Pb3CdSSe3 (R3m)

The starting structure is that of Pb3CdSe4 (R-3m), with 1/4 of the Se replaced by S in one ordered arrangement.

Method
Structure relaxed by PBEsol in the program VASP. Also run on that structure: the hybrid HSE06 (VASP) and mBJ (VASP). Relaxed separately: the machine-learned potential PET-OMAD-S.

Computing times, on virtual CPUs of a shared server
Method | k-points | One run
PBEsol (VASP) | 7×7×7 | 3.7 min on 1 CPU
mBJ (VASP) | 7×7×7 | 36 min on 1 CPU
HSE06 (VASP) | 4×4×4 | 6.2 min on 8 CPUs
PET-OMAD-S | n/a | under 1 s on 1 CPU
One run is the wall time to compute the 8-atom cell from scratch, at fixed geometry with those k-points, plus any analysis of its bands, orbitals and charges, which differs between methods.

Spin-orbit coupling is left out of the properties listed below, though the crystal holds Pb. The formation energy's elemental references include the S8 molecule.

Properties
Property | Method and value
Band gap (eV) | PBEsol gives 0.34, HSE06 gives 0.90, mBJ gives 1.11
Formation energy (eV/atom) | PBEsol gives −0.522, PET-OMAD-S gives −0.519
Volume per atom (Å³) | PBEsol gives 26.12, PET-OMAD-S gives 26.11
Bulk modulus (GPa) | PET-OMAD-S gives 54
Harmonic-mean electron mass (m_e) | PBEsol gives 0.122, mBJ gives 0.201
Harmonic-mean hole mass (m_e) | PBEsol gives 0.20, mBJ gives 0.29
Shear modulus (GPa) | PET-OMAD-S gives 21
Debye temperature from elasticity (K) | PET-OMAD-S gives 182

In PBEsol the gap is direct; the valence edge is mainly Se p and Pb s. Local-orbital PBE in the program CP2K disagrees on the volume per atom, giving 27.95 Å³.

Stability
At 0 K, local-orbital PBE in the program CP2K finds no imaginary vibration at the zone centre.

Structure
The crystal is trigonal, R3m (No. 160, hexagonal axes), with a = 4.202 Å, c = 40.994 Å. Its sites are S 3a (0, 0, 0.8768); Se 3a (0, 0, 0.6294), 3a (0, 0, 0.3690), 3a (0, 0, 0.1248); Cd 3a (0, 0, 0.9992); Pb 3a (0, 0, 0.7474), 3a (0, 0, 0.5025), 3a (0, 0, 0.2510). Cd has 6 Se at 2.85 Å.